Relaxed structures: Ga5AlSb6

In Ga5AlSb6, every Ga atom was replaced by B or In. Each began in the structure of Ga5AlSb6, and the atoms and the lattice relaxed within its symmetry.

Ga5AlSb6 (Cm), relaxed in PBE (SIESTA):
{"group": "Cm", "cell": {"a": 14.657, "b": 4.422, "c": 12.495, "beta": 115.23}, "sites": [["Al", "2a", 0.3334, 0, 0.1669], ["Ga", "2a", 0, 0, 0.5001], ["Ga", "2a", 0.0001, 0, 0.9999], ["Ga", "2a", 0.1665, 0.5, 0.8331], ["Ga", "2a", 0.1667, 0.5, 0.3334], ["Ga", "2a", 0.3333, 0, 0.6667], ["Sb", "2a", 0, 0.5, 0.625], ["Sb", "2a", 0.1666, 0, 0.4583], ["Sb", "2a", 0.1668, 0, 0.9583], ["Sb", "2a", 0.3333, 0.5, 0.7917], ["Sb", "2a", 0.3334, 0.5, 0.2916], ["Sb", "2a", 0.4999, 0, 0.1249]]}

B5AlSb6 (Cm), relaxed in PBE (SIESTA):
{"group": "Cm", "cell": {"a": 12.834, "b": 3.851, "c": 11.028, "beta": 115.25}, "sites": [["Al", "2a", 0.3349, 0, 0.1659], ["B", "2a", 0.0022, 0, 0.9901], ["B", "2a", 0.0025, 0, 0.5121], ["B", "2a", 0.1625, 0.5, 0.8215], ["B", "2a", 0.1655, 0.5, 0.342], ["B", "2a", 0.3317, 0, 0.666], ["Sb", "2a", 0.0187, 0.5, 0.1199], ["Sb", "2a", 0.1555, 0, 0.9343], ["Sb", "2a", 0.1616, 0, 0.4621], ["Sb", "2a", 0.3307, 0.5, 0.7887], ["Sb", "2a", 0.3356, 0.5, 0.3209], ["Sb", "2a", 0.4985, 0, 0.6265]]}

In5AlSb6 (Cm), held on the lattice of Ga5AlSb6, relaxed in PBEsol (VASP):
{"group": "Cm", "cell": {"a": 14.361, "b": 4.334, "c": 12.238, "beta": 115.22}, "sites": [["Al", "2a", 0.3462, 0, 0.1927], ["In", "2a", 0.0136, 0, 0.5219], ["In", "2a", 0.1557, 0.5, 0.3007], ["In", "2a", 0.1835, 0.5, 0.8663], ["In", "2a", 0.323, 0, 0.6393], ["In", "2a", 0.4874, 0.5, 0.9766], ["Sb", "2a", 0.0143, 0.5, 0.6522], ["Sb", "2a", 0.1543, 0, 0.4304], ["Sb", "2a", 0.1811, 0, 0.9954], ["Sb", "2a", 0.3185, 0.5, 0.7671], ["Sb", "2a", 0.3457, 0.5, 0.3057], ["Sb", "2a", 0.4767, 0, 0.1017]]}

In5AlSb6 (Cm), held on the lattice of Ga5AlSb6, relaxed in PBE (SIESTA):
{"group": "Cm", "cell": {"a": 14.656, "b": 4.423, "c": 12.489, "beta": 115.22}, "sites": [["Al", "2a", 0.1676, 0.5, 0.8321], ["In", "2a", 0.0025, 0, 0.5065], ["In", "2a", 0.1657, 0.5, 0.3332], ["In", "2a", 0.3323, 0, 0.6713], ["In", "2a", 0.3325, 0, 0.1618], ["In", "2a", 0.4995, 0.5, 0.995], ["Sb", "2a", 0.0091, 0.5, 0.8722], ["Sb", "2a", 0.1655, 0, 0.2064], ["Sb", "2a", 0.1678, 0, 0.7218], ["Sb", "2a", 0.3277, 0.5, 0.0302], ["Sb", "2a", 0.3318, 0.5, 0.5438], ["Sb", "2a", 0.498, 0, 0.3756]]}
